Relaxed structures: GeAsSe

Sheets with different numbers of (001) layers were taken from layered GeAsSe, stacked as in the bulk. Each sheet stands free in vacuum, and its atoms and in-plane lattice relaxed.

A sheet of GeAsSe (Pnna), 1 layer, relaxed in r2SCAN+D3(BJ) (VASP):
12
Lattice="5.0404 0 0 0 10.2133 0 0 0 16.347" pbc="T T F"
Se 0.346 1.61 6.482
Se 2.174 8.604 6.482
As 2.905 4.242 6.783
As 4.655 5.971 6.783
Ge 1.26 0 7.938
Ge 4.006 2.553 8.173
Ge 3.554 7.66 8.173
Ge 1.26 5.107 8.409
As 2.905 0.864 9.564
As 4.655 9.349 9.564
Se 0.346 3.497 9.865
Se 2.174 6.716 9.865

A sheet of GeAsSe (Pnna), 2 layers, relaxed in r2SCAN+D3(BJ) (VASP):
24
Lattice="5.0592 0.009 0 0.0179 10.195 0 0 0 22.0861" pbc="T T F"
Se 0.349 1.598 6.361
Se 2.199 8.602 6.361
As 2.928 4.24 6.643
As 4.678 5.969 6.643
Ge 1.265 0.002 7.831
Ge 4.025 2.559 8.045
Ge 3.582 7.649 8.045
Ge 1.274 5.1 8.261
As 2.921 0.875 9.448
As 4.686 9.333 9.448
Se 0.366 3.491 9.723
Se 2.182 6.709 9.723
Se 2.896 3.495 12.363
Se 4.711 6.713 12.363
As 0.392 0.871 12.639
As 2.156 9.329 12.639
Ge 3.803 5.104 13.825
Ge 1.495 2.555 14.041
Ge 1.052 7.645 14.041
Ge 3.794 0.007 14.255
As 0.399 4.235 15.443
As 2.149 5.964 15.443
Se 2.879 1.602 15.725
Se 4.728 8.606 15.725

A sheet of GeAsSe (Pnna), 3 layers, relaxed in r2SCAN+D3(BJ) (VASP):
36
Lattice="5.0654 0 0 0 10.1869 0 0 0 27.8253" pbc="T T F"
Se 0.35 1.595 6.238
Se 2.183 8.592 6.238
As 2.924 4.229 6.516
As 4.674 5.958 6.516
Ge 1.266 0 7.71
Ge 4.026 2.549 7.917
Ge 3.573 7.638 7.917
Ge 1.266 5.093 8.131
As 2.926 0.868 9.324
As 4.672 9.318 9.324
Se 0.358 3.489 9.596
Se 2.174 6.698 9.596
Se 2.893 3.498 12.243
Se 4.706 6.688 12.243
As 0.395 0.87 12.497
As 2.137 9.316 12.497
Ge 3.799 5.093 13.72
Ge 1.492 2.547 13.913
Ge 1.041 7.64 13.913
Ge 3.799 0 14.105
As 0.395 4.223 15.328
As 2.137 5.964 15.328
Se 2.893 1.595 15.583
Se 4.706 8.592 15.583
Se 0.358 1.605 18.229
Se 2.174 8.582 18.229
As 2.926 4.225 18.501
As 4.672 5.962 18.501
Ge 1.266 0 19.694
Ge 4.026 2.545 19.908
Ge 3.573 7.642 19.908
Ge 1.266 5.093 20.116
As 2.924 0.864 21.31
As 4.674 9.322 21.31
Se 0.35 3.498 21.588
Se 2.183 6.689 21.588
